Trigonal Ga4InAs2Sb3 from first principles

Ga4InAs2Sb3 was derived from Ga4AlAs2Sb3 (R3m; itself made from GaSb by substitution) by replacing Al by In.

VASP relaxed the cell in PBE, with PBE PAW potentials (Ga_d, As, In_d, Sb), a 520 eV cutoff, Gaussian smearing of 0.1 eV. A copy was also relaxed with the machine-learned potential PET-MAD-S 1.6.

Computing times, on virtual CPUs of a shared server
Method | k-points | One run
PBE (VASP) | 8×8×8 | 2.3 min on 6 CPUs
r2SCAN (VASP) | 8×8×8 | 6.8 min on 8 CPUs
PET-MAD-S 1.6 | n/a | 1.3 s on 1 CPU
One run is the wall time to compute the 10-atom cell from scratch, at fixed geometry with those k-points, plus any analysis of its bands, orbitals and charges, which differs between methods.

Formation energy (eV/atom): PBE gives −0.168, PET-MAD-S 1.6 gives −0.258
Volume per atom (Å³): PBE gives 28.79, PET-MAD-S 1.6 gives 27.63
Bulk modulus (GPa): PET-MAD-S 1.6 gives 52

It has no band gap in PBE. Local-orbital PBEsol in the program CP2K has no result, as it failed a test of convergence.

At 0 K, PET-MAD-S 1.6 finds no imaginary vibration in a supercell of 40 atoms.

data_Ga4InAs2Sb3
_symmetry_space_group_name_H-M 'R3m'
_symmetry_Int_Tables_number 160
_cell_length_a 4.328
_cell_length_b 4.328
_cell_length_c 53.234
_cell_angle_alpha 90
_cell_angle_beta 90
_cell_angle_gamma 120
loop_
_atom_site_label
_atom_site_fract_x
_atom_site_fract_y
_atom_site_fract_z
In1 0 0 0.3963
Ga1 0 0 0.9991
Ga2 0 0 0.8024
Ga3 0 0 0.2038
Ga4 0 0 0.5978
As1 0 0 0.3462
As2 0 0 0.5508
Sb1 0 0 0.7521
Sb2 0 0 0.153
Sb3 0 0 0.9485

In has 1 As at 2.66 and 3 Sb at 2.77 Å.